Relaxed structures: MgLa4Cu

The amount of Au in MgLa4Cu was varied, by putting it in place of one Mg atom in cells of 54 and 24 atoms. In each cell the atoms and the lattice relaxed.

MgLa4Cu (P4/mmm), relaxed in r2SCAN:
{"group": "P4/mmm", "cell": {"a": 3.782, "c": 12.98}, "sites": [["Cu", "1d", 0.5, 0.5, 0.5], ["La", "2g", 0, 0, 0.3702], ["La", "2h", 0.5, 0.5, 0.1659], ["Mg", "1a", 0, 0, 0]]}

MgLa4Cu (P4/mmm), relaxed in PBEsol:
{"group": "P4/mmm", "cell": {"a": 3.694, "c": 12.592}, "sites": [["Cu", "1d", 0.5, 0.5, 0.5], ["La", "2g", 0, 0, 0.3667], ["La", "2h", 0.5, 0.5, 0.1712], ["Mg", "1a", 0, 0, 0]]}

MgLa4Cu (P4/mmm), relaxed in HSE06:
{"group": "P4/mmm", "cell": {"a": 3.866, "c": 12.826}, "sites": [["Cu", "1d", 0.5, 0.5, 0.5], ["La", "2g", 0, 0, 0.3711], ["La", "2h", 0.5, 0.5, 0.1548], ["Mg", "1a", 0, 0, 0]]}

Au substituting for Mg in MgLa4Cu (P4/mmm), 11.1% Au, relaxed in r2SCAN:
{"group": "P4/mmm", "cell": {"a": 11.352, "c": 12.847}, "sites": [["Au", "1a", 0, 0, 0], ["Cu", "1d", 0.5, 0.5, 0.5], ["Cu", "4k", 0.1697, 0.1697, 0.5], ["Cu", "4o", 0.1645, 0.5, 0.5], ["La", "2g", 0, 0, 0.378], ["La", "2h", 0.5, 0.5, 0.175], ["La", "8r", 0.1622, 0.1622, 0.1497], ["La", "8r", 0.3322, 0.3322, 0.3692], ["La", "8s", 0, 0.3315, 0.3668], ["La", "8t", 0.1704, 0.5, 0.1745], ["Mg", "4j", 0.3394, 0.3394, 0], ["Mg", "4l", 0, 0.3546, 0]]}

Au substituting for Mg in MgLa4Cu (P4/mmm), 11.1% Au, relaxed in PBEsol:
{"group": "P4/mmm", "cell": {"a": 11.152, "c": 12.192}, "sites": [["Au", "1a", 0, 0, 0], ["Cu", "1d", 0.5, 0.5, 0.5], ["Cu", "4k", 0.1649, 0.1649, 0.5], ["Cu", "4o", 0.1627, 0.5, 0.5], ["La", "2g", 0, 0, 0.3623], ["La", "2h", 0.5, 0.5, 0.1802], ["La", "8r", 0.1634, 0.1634, 0.1603], ["La", "8r", 0.3312, 0.3312, 0.3649], ["La", "8s", 0, 0.3303, 0.3613], ["La", "8t", 0.1693, 0.5, 0.1765], ["Mg", "4j", 0.3383, 0.3383, 0], ["Mg", "4l", 0, 0.3476, 0]]}

Au substituting for Mg in MgLa4Cu (P4/mmm), 11.1% Au, relaxed in HSE06:
{"group": "P4/mmm", "cell": {"a": 11.533, "c": 12.911}, "sites": [["Au", "1a", 0, 0, 0], ["Cu", "1d", 0.5, 0.5, 0.5], ["Cu", "4k", 0.1692, 0.1692, 0.5], ["Cu", "4o", 0.1651, 0.5, 0.5], ["La", "2g", 0, 0, 0.379], ["La", "2h", 0.5, 0.5, 0.1542], ["La", "8r", 0.1615, 0.1615, 0.1491], ["La", "8r", 0.3329, 0.3329, 0.3711], ["La", "8s", 0, 0.3323, 0.37], ["La", "8t", 0.1691, 0.5, 0.16], ["Mg", "4j", 0.3322, 0.3322, 0], ["Mg", "4l", 0, 0.345, 0]]}

Au substituting for Mg in MgLa4Cu (P4/mmm), 25% Au, relaxed in r2SCAN:
24
Lattice="-0.1186 7.3788 0 -7.3786 0.1186 0 3.63 3.6301 13.3256" pbc="T T T"
Mg -3.992 3.983 0.015
Mg -7.114 4.278 0.015
Mg -4.288 7.105 0.015
Au -7.191 7.184 0.015
La -1.846 1.836 1.566
La -5.741 1.857 2.076
La -1.865 5.733 2.075
La -5.612 5.603 2.768
La -0.211 3.57 4.949
La -3.671 3.663 4.884
La -3.698 7.581 4.949
La -0.199 7.449 5.067
Cu -5.593 5.584 6.299
Cu 1.777 1.843 6.678
Cu -1.971 5.592 6.678
Cu -1.963 9.214 7.057
La -3.829 3.819 8.29
La 0.051 3.832 8.408
La -3.96 7.319 8.407
La -0.041 7.293 8.473
La -1.982 9.233 10.588
La -2.111 5.487 11.28
La 1.765 9.363 11.281
La 1.784 5.467 11.791

Au substituting for Mg in MgLa4Cu (P4/mmm), 25% Au, relaxed in PBEsol:
24
Lattice="-0.0609 7.2865 0 -7.2869 0.0609 0 3.613 3.6128 12.7359" pbc="T T T"
Mg -3.881 3.872 0.015
Mg -7.051 4.083 0.015
Au -7.025 7.017 0.015
Mg -4.093 7.042 0.015
La -1.782 1.773 1.591
La -5.614 1.802 2.048
La -1.811 5.605 2.046
La -5.515 5.506 2.586
La -3.601 3.592 4.628
La -0.172 3.543 4.694
La -3.612 7.449 4.694
La -0.183 7.398 4.792
Cu -5.526 5.517 6.035
Cu 1.784 1.819 6.381
Cu -1.89 5.493 6.385
Cu -1.913 9.129 6.731
La -3.796 3.786 7.973
La 0.061 3.775 8.071
La -3.846 7.217 8.072
La 0.012 7.205 8.138
La -1.902 9.118 10.179
La -2.001 5.415 10.718
La 1.802 9.218 10.719
La 1.831 5.386 11.174

Au substituting for Mg in MgLa4Cu (P4/mmm), 25% Au, relaxed in HSE06:
24
Lattice="-0.0734 7.5118 0 -7.5108 0.0734 0 3.7187 3.7192 13.2518" pbc="T T T"
Mg -4.022 4.013 0.015
Mg -7.287 4.211 0.015
Au -7.296 7.288 0.015
Mg -4.218 7.279 0.015
La -1.884 1.875 1.591
La -5.797 1.871 2.003
La -1.88 5.787 2.003
La -5.684 5.676 2.601
La -3.747 3.737 4.821
La -0.141 3.665 4.897
La -3.748 7.643 4.898
La -0.146 7.577 5.005
Cu -5.681 5.672 6.257
Cu 1.843 1.867 6.641
Cu -1.949 5.66 6.642
Cu -1.963 9.391 7.026
La -3.864 3.858 8.278
La 0.045 3.85 8.385
La -3.933 7.458 8.386
La -0.028 7.456 8.461
La -1.965 9.395 10.682
La -2.078 5.59 11.279
La 1.839 9.506 11.28
La 1.835 5.594 11.692
